Trigonal Ga4Al3InC4O4 from first principles

Ga4Al3InC4O4 was modelled from GaAlCO (P3m1; itself made from AlN by substitution) by replacing 25% of the Al by In in an ordered pattern.

Structure relaxed by PBEsol in a DFT program. Relaxed separately: the machine-learned potential MACE-MPA-0 and r2SCAN.

Computing times, on virtual CPUs of a shared Intel Xeon (Granite Rapids) server
Method | k-points | One run
PBEsol | 6×5×5 | 87 s on 1 CPU
r2SCAN | 6×5×5 | 51 s on 1 CPU
MACE-MPA-0 | n/a | under 1 s on 1 CPU
One run is the wall time to compute the 16-atom cell from scratch, at fixed geometry with those k-points, plus any analysis of its bands, orbitals and charges, which differs between methods.

The density of states is a broadened average over interpolated bands, and can be 20% or more from the value at the Fermi level itself. The formation energy's elemental references include diamond-cubic C.

The crystal is trigonal, P3m1 (No. 156), with a = 6.642 Å, c = 5.116 Å. Its sites are C 1a (0, 0, 0.946), 3d (0.5011, 0.0022, 0.881); O 3d (0.1899, 0.3797, 0.388), 1c (2/3, 1/3, 0.397); In 1a (0, 0, 0.502); Al 3d (0.0060, 0.5030, 0.502); Ga 3d (0.1715, 0.3430, 0.973), 1c (2/3, 1/3, 0.962).

Property | PBEsol | MACE-MPA-0 | r2SCAN
Formation energy (eV/atom) | −0.750 | −0.829 | −0.888
Volume per atom (Å³) | 12.22 | 12.69 | 12.22
Bulk modulus (GPa) | n/a | 117 | n/a
Density of states within 0.4 eV of E_F (states/eV per atom) | 0.13 | n/a | 0.12

It has no band gap in PBEsol.

At 0 K, MACE-MPA-0 finds a vibration that is very soft or unstable. Its PBEsol energy of mixing from GaAlCO and GaInCO in the P3m1 structure is −29 meV/atom.